Computed properties of Au8AgSi2 (C2/m)

Au8AgSi2 was built from Au8AgSn2 (C2/m) by replacing Sn by Si.

PBEsol: plane-wave DFT (VASP), gave the structure
PET-OMAD-S: machine-learned potential, relaxed for itself

Computing times, on virtual CPUs of a shared Intel Xeon server
Method | k-points | One run
PBEsol (VASP) | 7×5×7 | not given
r2SCAN (GPAW) | 7×5×7 | 7.1 min on 8 CPUs
OFR2 (VASP) | 7×5×7 | not given
PET-OMAD-S | n/a | under 1 s on 1 CPU
One run is the wall time to compute the 11-atom cell from scratch, at fixed geometry with those k-points, plus any analysis of its bands, orbitals and charges, which differs between methods.

A machine-learned potential finds that this structure, once disturbed, distorts and gains at least 13 meV per atom. The density of states is a broadened average over interpolated bands, and can be 20% or more from the value at the Fermi level itself.

The crystal is monoclinic (C2/m). Its primitive cell in extended XYZ format, in Å:
11
Lattice="0 4.2033 0 -2.161 0 6.2596 7.2735 -2.1016 -0.7574" pbc="T T T"
Ag 0 0 0
Si 3.738 0 1.671
Si 1.375 2.102 3.832
Au 0.41 0 2.856
Au 4.703 2.102 2.646
Au 0.535 0 5.747
Au 4.577 2.102 -0.245
Au 3.281 0 4.137
Au 1.831 2.102 1.366
Au 6.16 0 0.843
Au -1.047 2.102 4.66

At 0 K, PET-OMAD-S finds almost no stiffness against one strain.

Formation energy (eV/atom): PBEsol gives 0.008, PET-OMAD-S gives −0.002
Volume per atom (Å³): PBEsol gives 16.77, PET-OMAD-S gives 16.66
Density of states within 0.4 eV of E_F (states/eV per atom): PBEsol gives 0.30

It has no band gap in PBEsol.